Relaxed structures: CuInO2

In CuInO2, every In atom was replaced by Al or Sc. Each began in the structure of CuInO2, and the atoms and the lattice relaxed within its symmetry.

CuInO2 (R-3m), relaxed in LDA (GPAW):
{"group": "R-3m", "cell": {"a": 3.264, "c": 17.152}, "sites": [["Cu", "3a", 0, 0, 0], ["In", "3b", 0, 0, 0.5], ["O", "6c", 0, 0, 0.1055]]}

CuScO2 (R-3m), held on the lattice of CuInO2, relaxed in PBEsol (VASP):
{"group": "R-3m", "cell": {"a": 3.31, "c": 17.307}, "sites": [["Cu", "3a", 0, 0, 0], ["O", "6c", 0, 0, 0.1075], ["Sc", "3b", 0, 0, 0.5]]}

CuScO2 (R-3m), held on the lattice of CuInO2, relaxed in LDA (GPAW):
{"group": "R-3m", "cell": {"a": 3.264, "c": 17.152}, "sites": [["Cu", "3a", 0, 0, 0], ["O", "6c", 0, 0, 0.1075], ["Sc", "3b", 0, 0, 0.5]]}
